ZrTaNiSi3 (Amm2)

ZrTaNiSi3 was built from ZrTiNiSi3 (Amm2; itself made from TiSi2 by substitution) by replacing Ti by Ta.

Structure relaxed by r2SCAN in our DFT code. Also run on that structure: RPA@r2SCAN (VASP). Relaxed separately: the hybrid HSE06 (our DFT code) and PBEsol (our DFT code).

Computing times, on virtual CPUs of a shared AMD EPYC server
Method | k-points | One run
r2SCAN (our DFT code) | 9×10×9 | 90 s on 1 CPU
PBEsol (our DFT code) | 9×10×9 | 64 s on 1 CPU
r2SCAN-L (VASP) | 9×10×9 | not given
r2SCAN (our DFT code, second run) | 9×10×9 | 61 s on 1 CPU
HSE06 (our DFT code) | 7×8×7 | 69 s on 4 CPUs
RPA@r2SCAN (VASP) | n/a | not given
One run is the wall time to compute the 6-atom cell from scratch, at fixed geometry with those k-points, plus any analysis of its bands, orbitals and charges, which differs between methods. The RPA's time for a cell covers about twenty starts of its program, on the primitive cell and several k-meshes, which count as one run.

The properties listed below are for a state with no moment on Ni. The RPA's numerical error is about 5 meV per atom in a crystal with a clear gap and 15 in one without, or at times three times that, so it doesn't resolve smaller differences. Its formation energies count from magnetic elements whose own energies can be 0.1 to 0.2 eV per atom off. HSE06 tends to make a metal's bands too wide and its moments too large, so a GGA is often nearer to measurement. The density of states is a broadened average over interpolated bands, and can be 20% or more from the value at the Fermi level itself.

The crystal is orthorhombic (Amm2). Its primitive cell in extended XYZ format, in Å:
6
Lattice="0 -3.7293 0 3.6354 0 0 0 1.8646 6.8527" pbc="T T T"
Si 0 -1.865 0.509
Si 1.818 -1.865 3.598
Si 0 0 3.566
Ta 0 -1.865 5.508
Ni 1.818 0 5.995
Zr 1.818 0 1.381

Property | Method and value
Formation energy (eV/atom) | r2SCAN gives −0.468, HSE06 gives −0.504, PBEsol gives −0.548, RPA@r2SCAN gives −0.428
Volume per atom (Å³) | r2SCAN gives 15.48, HSE06 gives 15.40, PBEsol gives 15.18
Bulk modulus (GPa) | PBEsol gives 155
Density of states at E_F (states/eV per atom) | r2SCAN gives 0.49, HSE06 gives 0.32, PBEsol gives 0.52
Shear modulus (GPa) | PBEsol gives 75
Debye temperature from elasticity (K) | PBEsol gives 422

It has no band gap in r2SCAN, and the states at the Fermi level are mainly Ta d, Ni d and Zr d. It has none in HSE06 either.

At 0 K, r2SCAN finds no imaginary vibration at the zone centre.